Relaxed structures: GaSeS

In GaSeS, every S atom was replaced by O or Te. Each began in the structure of GaSeS, and the atoms and the lattice relaxed within its symmetry.

GaSeS (P1), relaxed in PBEsol (our DFT code):
6
Lattice="3.7446 -0.147 -0.1302 1.1246 5.6414 -0.0624 0.8763 2.2909 6.3894" pbc="T T T"
Ga 4.847 5.484 -0.185
S 1.364 3.422 0.341
Se 3.842 1.182 1.852
Se 4.318 4.862 3.044
Ga 2.492 4.9 4.682
S 2.681 2.592 4.946

GaSeS (P1), relaxed in rev-vdW-DF2 (VASP):
6
Lattice="3.7686 -0.1562 -0.1728 1.1198 5.7082 -0.1073 0.8031 2.281 6.3853" pbc="T T T"
Ga 4.885 5.542 -0.278
S 1.403 3.482 0.306
Se 3.827 1.168 1.838
Se 4.265 4.883 2.961
Ga 2.442 4.922 4.641
S 2.62 2.595 4.903

GaSeS (P1), relaxed in HISS (our DFT code):
6
Lattice="3.7718 0.041 0.0222 1.4273 5.9628 -0.0295 1.2696 2.4294 6.5741" pbc="T T T"
S 1.513 3.769 0.241
Se 3.779 1.227 2.094
Se 4.885 5.24 3.324
Ga 2.988 5.247 4.865
S 3.155 2.98 5.279
Ga 1.279 2.435 6.57

GaSeTe (P1), relaxed in rev-vdW-DF2 (VASP):
6
Lattice="4.019 -0.3062 -0.2835 0.9711 6.0933 -0.1635 0.5904 2.4066 6.527" pbc="T T T"
Ga 4.774 5.768 -0.383
Te 1.638 3.599 0.602
Se 4.195 1.343 1.531
Se 4.239 5.278 3.062
Ga 2.277 5.105 4.601
Te 2.281 2.435 4.711

GaSeTe (P1), relaxed in r2SCAN (our DFT code):
6
Lattice="3.9981 -0.3302 -0.2589 0.9217 6.0636 -0.2349 0.622 2.3141 6.7638" pbc="T T T"
Ga 4.695 5.753 -0.424
Te 1.571 3.583 0.495
Se 4.21 1.391 1.475
Se 4.224 5.159 3.29
Ga 2.256 4.937 4.733
Te 2.293 2.302 4.996

GaSeTe (P1), relaxed in HISS (our DFT code):
6
Lattice="3.9683 -0.3405 -0.2445 0.8893 5.9961 -0.2911 0.6305 2.2235 6.807" pbc="T T T"
Ga 4.627 5.691 -0.463
Te 1.523 3.548 0.432
Se 4.174 1.411 1.451
Se 4.205 5.028 3.324
Ga 2.244 4.794 4.73
Te 2.285 2.187 5.073
